Relaxed structures: V2AlC

Films of V2AlC with (11-20) faces were cut to different thicknesses. Each has the bulk's composition, and bare surfaces. Indices refer to the conventional cell of the ordered crystal (R3m). The in-plane lattice was held at the bulk's, and all atoms relaxed.

V2AlC (R3m), relaxed in PBEsol:
{"group": "R3m", "cell": {"a": 2.876, "c": 19.598}, "sites": [["Al", "3a", 0, 0, 0.5572], ["C", "3a", 0, 0, 0.3898], ["V", "3a", 0, 0, 0.0001], ["V", "3a", 0, 0, 0.7799]]}

V2AlC (R3m), relaxed in r2SCAN+D3(BJ)-ATM:
{"group": "R3m", "cell": {"a": 2.872, "c": 19.685}, "sites": [["Al", "3a", 0, 0, 0.5573], ["C", "3a", 0, 0, 0.3897], ["V", "3a", 0, 0, 0.7805], ["V", "3a", 0, 0, 0.9995]]}

The (11-20) surface of V2AlC (R3m), 4.3 Å film, relaxed in r2SCAN:
12
Lattice="6.7887 0.0083 0 -1.2295 4.8382 0 0 0 15.8753" pbc="T T F"
C 0.042 4.284 6.458
Al 4.566 0.301 6.579
V 2.117 1.113 6.747
V 6.013 2.582 6.787
V 0.009 0.019 7.938
C 0.691 1.889 7.938
Al 3.752 2.855 7.938
V 1.327 3.788 7.938
V 2.117 1.113 9.128
V 6.013 2.582 9.089
Al 4.566 0.301 9.297
C 0.042 4.284 9.417

The (11-20) surface of V2AlC (R3m), 4.3 Å film, relaxed in PBEsol:
12
Lattice="6.7403 -0.0003 0 -1.2268 4.8276 0 0 0 15.8753" pbc="T T F"
C 0.033 4.276 6.463
Al 4.538 0.284 6.569
V 2.097 1.122 6.758
V 5.969 2.563 6.792
V 0.011 0.019 7.938
C 0.684 1.883 7.938
Al 3.722 2.839 7.938
V 1.309 3.778 7.938
V 2.097 1.122 9.118
V 5.969 2.563 9.084
Al 4.538 0.284 9.307
C 0.033 4.276 9.413

The (11-20) surface of V2AlC (R3m), 4.3 Å film, relaxed in r2SCAN+D3(BJ)-ATM:
12
Lattice="6.7681 0.0091 0 -1.2252 4.8212 0 0 0 15.8753" pbc="T T F"
C 0.043 4.271 6.456
Al 4.553 0.295 6.579
V 2.113 1.115 6.744
V 5.991 2.572 6.785
V 0.008 0.019 7.938
C 0.689 1.883 7.938
Al 3.741 2.843 7.938
V 1.326 3.776 7.938
V 2.113 1.115 9.132
V 5.991 2.572 9.09
Al 4.553 0.295 9.296
C 0.043 4.271 9.419

The (11-20) surface of V2AlC (R3m), 5.8 Å film, relaxed in r2SCAN:
16
Lattice="6.7887 0.0083 0 -1.2295 4.8382 0 0 0 17.313" pbc="T T F"
Al 3.427 4.735 6.373
C 0.028 4.309 6.465
V 2.28 1.129 6.802
V 5.871 2.605 6.806
C 0.671 1.908 7.812
V 0.046 0.06 7.917
V 1.269 3.784 7.908
Al 3.752 3.045 8.389
Al 4.367 0.626 8.924
V 1.884 1.365 9.405
V -0.568 2.479 9.396
C 0.056 4.327 9.501
V 6.485 0.186 10.507
V 1.666 3.548 10.511
C 0.642 1.89 10.848
Al 4.041 2.316 10.94

The (11-20) surface of V2AlC (R3m), 5.8 Å film, relaxed in PBEsol:
16
Lattice="6.7403 -0.0003 0 -1.2268 4.8276 0 0 0 17.313" pbc="T T F"
Al 3.386 4.813 6.404
C 0.019 4.293 6.471
V 2.232 1.128 6.799
V 5.857 2.572 6.79
C 0.666 1.898 7.827
V 0.042 0.051 7.93
V 1.258 3.775 7.916
Al 3.733 2.971 8.291
Al 4.347 0.558 9.022
V 1.872 1.361 9.397
V -0.572 2.464 9.383
C 0.053 4.312 9.486
V 6.471 0.158 10.523
V 1.618 3.541 10.514
C 0.632 1.88 10.842
Al 4 2.399 10.909

The (11-20) surface of V2AlC (R3m), 5.8 Å film, relaxed in r2SCAN+D3(BJ)-ATM:
16
Lattice="6.7681 0.0091 0 -1.2252 4.8212 0 0 0 17.313" pbc="T T F"
Al 3.421 4.672 6.366
C 0.03 4.3 6.462
V 2.282 1.138 6.805
V 5.84 2.602 6.81
C 0.668 1.905 7.811
V 0.047 0.062 7.914
V 1.267 3.773 7.906
Al 3.739 3.05 8.425
Al 4.352 0.64 8.888
V 1.879 1.363 9.407
V -0.565 2.472 9.399
C 0.055 4.316 9.502
V 6.452 0.191 10.503
V 1.67 3.549 10.508
C 0.643 1.89 10.851
Al 4.033 2.262 10.947

The (11-20) surface of V2AlC (R3m), 7.2 Å film, relaxed in r2SCAN:
20
Lattice="6.7887 0.0083 0 -1.2295 4.8382 0 0 0 18.7506" pbc="T T F"
C 0.039 4.286 6.432
Al 4.568 0.242 6.638
V 2.123 1.125 6.673
V 6.021 2.577 6.709
C 0.681 1.892 7.842
V 1.334 3.806 7.892
V -1.219 4.836 7.9
Al 3.822 2.76 7.994
Al 4.468 0.353 9.375
V 1.901 1.363 9.375
V -0.588 2.443 9.375
C 0.061 4.313 9.375
Al 3.822 2.76 10.757
C 0.681 1.892 10.908
V 1.334 3.806 10.858
V -1.219 4.836 10.85
V 6.021 2.577 12.041
Al 4.568 0.242 12.113
V 2.123 1.125 12.078
C 0.039 4.286 12.318

The (11-20) surface of V2AlC (R3m), 7.2 Å film, relaxed in PBEsol:
20
Lattice="6.7403 -0.0003 0 -1.2268 4.8276 0 0 0 18.7506" pbc="T T F"
C 0.047 4.279 6.454
Al 4.51 0.254 6.624
V 2.049 1.165 6.638
V 6.015 2.546 6.676
V 0.011 0.004 7.908
C 0.672 1.885 7.864
V 1.321 3.777 7.907
Al 3.804 2.728 7.968
Al 4.448 0.323 9.375
V 1.894 1.356 9.375
V -0.577 2.428 9.375
C 0.056 4.3 9.375
V 0.011 0.004 10.843
Al 3.804 2.728 10.783
V 1.321 3.777 10.844
C 0.672 1.885 10.886
Al 4.51 0.254 12.127
V 2.049 1.165 12.113
V 6.015 2.546 12.075
C 0.047 4.279 12.297

The (11-20) surface of V2AlC (R3m), 7.2 Å film, relaxed in r2SCAN+D3(BJ)-ATM:
20
Lattice="6.7681 0.0091 0 -1.2252 4.8212 0 0 0 18.7506" pbc="T T F"
C 0.039 4.273 6.434
Al 4.554 0.236 6.638
V 2.117 1.129 6.671
V 6 2.566 6.707
C 0.678 1.886 7.844
V 1.333 3.793 7.895
V -1.217 4.819 7.904
Al 3.812 2.747 7.998
Al 4.455 0.349 9.375
V 1.899 1.361 9.375
V -0.589 2.433 9.375
C 0.063 4.298 9.375
Al 3.812 2.747 10.753
V -1.217 4.819 10.846
C 0.678 1.886 10.907
V 1.333 3.793 10.856
V 6 2.566 12.044
Al 4.554 0.236 12.112
V 2.117 1.129 12.079
C 0.039 4.273 12.316

The (11-20) surface of V2AlC (R3m), 8.6 Å film, relaxed in r2SCAN:
24
Lattice="6.7887 0.0083 0 -1.2295 4.8382 0 0 0 20.1883" pbc="T T F"
C 0.04 4.284 6.406
Al 4.571 0.266 6.646
V 2.119 1.111 6.675
V 6.027 2.587 6.713
C 0.684 1.885 7.843
V 1.338 3.809 7.891
V -1.218 4.82 7.901
Al 3.812 2.77 7.978
V 1.926 1.361 9.339
V -0.596 2.423 9.339
Al 4.476 0.319 9.392
C 0.055 4.306 9.381
V 0.019 0.004 10.849
C 0.669 1.887 10.807
Al 3.861 2.738 10.797
V 1.312 3.78 10.849
Al 4.427 0.351 12.21
V 1.953 1.39 12.297
V -0.604 2.401 12.288
C 0.07 4.304 12.345
V 6.642 0.168 13.475
Al 3.956 2.685 13.542
V 1.504 3.53 13.513
C 0.655 1.864 13.783

The (11-20) surface of V2AlC (R3m), 8.6 Å film, relaxed in PBEsol:
24
Lattice="6.7403 -0.0003 0 -1.2268 4.8276 0 0 0 20.1883" pbc="T T F"
C 0.05 4.276 6.434
Al 4.505 0.282 6.641
V 2.034 1.158 6.623
V 6.032 2.546 6.672
C 0.679 1.88 7.872
Al 3.797 2.737 7.936
V 1.322 3.782 7.915
V -1.216 4.82 7.908
V 1.917 1.355 9.349
V -0.589 2.412 9.348
Al 4.453 0.294 9.413
C 0.049 4.294 9.377
C 0.662 1.88 10.811
Al 3.839 2.708 10.776
V 1.304 3.769 10.839
V -1.203 4.826 10.84
Al 4.41 0.323 12.252
V 1.936 1.368 12.274
V -0.603 2.406 12.28
C 0.065 4.294 12.316
V 6.646 0.132 13.516
Al 3.891 2.696 13.548
V 1.421 3.572 13.566
C 0.664 1.862 13.754

The (11-20) surface of V2AlC (R3m), 8.6 Å film, relaxed in r2SCAN+D3(BJ)-ATM:
24
Lattice="6.7681 0.0091 0 -1.2252 4.8212 0 0 0 20.1883" pbc="T T F"
C 0.04 4.271 6.411
Al 4.558 0.257 6.647
V 2.116 1.115 6.677
V 6.005 2.575 6.713
C 0.682 1.88 7.848
V 1.337 3.796 7.897
V -1.216 4.805 7.907
Al 3.803 2.758 7.989
V 1.925 1.359 9.343
V -0.598 2.415 9.344
Al 4.463 0.318 9.391
C 0.055 4.292 9.382
V 0.015 0.004 10.844
C 0.668 1.881 10.807
Al 3.85 2.729 10.797
V 1.312 3.77 10.845
Al 4.416 0.347 12.199
V 1.949 1.385 12.291
V -0.604 2.395 12.282
C 0.069 4.29 12.34
V 6.617 0.164 13.475
Al 3.945 2.667 13.542
V 1.503 3.526 13.511
C 0.653 1.86 13.777
